Crystal record: FeNbO3 (R-3c)

FeNbO3 was derived from CrWO3 (R-3c) by replacing W by Nb, then replacing Cr by Fe.

Method
VASP relaxed the cell in r2SCAN, with PBE PAW potentials (O, Fe, Nb_sv), a 520 eV cutoff, Gaussian smearing of 0.1 eV. A copy was also relaxed with PBEsol (GPAW) and the machine-learned potential PET-OMat-S.

Computing times, on virtual CPUs of a shared Intel Xeon server
Method | k-points | One run
r2SCAN (VASP) | 7×7×7 | not given
PBEsol (GPAW) | 7×7×7 | 4 min on 8 CPUs
v2-sregTM (VASP) | 7×7×7 | not given
PET-OMat-S | n/a | under 1 s on 1 CPU
One run is the wall time to compute the 10-atom cell from scratch, at fixed geometry with those k-points, plus any analysis of its bands, orbitals and charges, which differs between methods.

A machine-learned potential finds that this structure, once disturbed, distorts and gains at least 24 meV per atom. r2SCAN often misses the gap of magnetic compounds like this one. Optical values are for the mean permittivity over polarisations, from direct transitions, broadened by 0.1 eV or more, and lack excitons, local fields and phonons. They have a k-mesh of their own (10×10×10), which can leave them a few per cent off. Free electrons have Gaussian fillings of 0.2 eV here, and an assumed damping of 0.1 eV. In tests on known metals, the reflectance of orange or red light was typically 5 points off, but up to 30 in coloured ones such as copper and gold. Where d or f shells are partly filled, semilocal DFT can put their empty levels several eV too low, or make an insulator a metal, and the spectrum is then far off. The spins were started parallel, and another order may lie lower.

Structure
data_FeNbO3
_symmetry_space_group_name_H-M 'R-3c'
_symmetry_Int_Tables_number 167
_cell_length_a 5.235
_cell_length_b 5.235
_cell_length_c 14.41
_cell_angle_alpha 90
_cell_angle_beta 90
_cell_angle_gamma 120
loop_
_atom_site_label
_atom_site_fract_x
_atom_site_fract_y
_atom_site_fract_z
O1 0 0.3725 0.25
Fe1 0 0 0.25
Nb1 0 0 0

Properties
Property | r2SCAN | PBEsol | PET-OMat-S
Formation energy (eV/atom) | −2.117 | −1.841 | n/a
Spin moment per atom (μB) | 0.60 | 0.60 | n/a
Volume per atom (Å³) | 11.40 | 11.20 | 11.95
Reflectance at 589 nm (%) | 18.8 | 21.0 | n/a
Refractive index at 589 nm | 1.28 | 1.86 | n/a

It has no band gap in r2SCAN, and the states at the Fermi level are mainly Fe d and Nb d. The hybrid HSE06 in the program VASP has no result, as it failed a test of convergence. PBEsol+DMFT in the program w2dynamics has no result, as it moved more charge than its fixed density allows.

Stability
At 0 K, PET-OMat-S finds it unstable, with imaginary vibration at the zone centre (down to 87i cm⁻¹).